Relaxed structures: YNbO4

In YNbO4, every Y atom was replaced by Al or La. Each began in the structure of YNbO4, and the atoms and the lattice relaxed within its symmetry.

LaNbO4 (C2/c), held on the lattice of YNbO4, relaxed in PBE (VASP):
{"group": "C2/c", "cell": {"a": 7.14, "b": 11.09, "c": 5.128, "beta": 131.98}, "sites": [["La", "4e", 0, 0.13, 0.75], ["Nb", "4e", 0, 0.3955, 0.25], ["O", "8f", 0.1589, 0.2886, 0.1762], ["O", "8f", 0.236, 0.471, 0.6974]]}
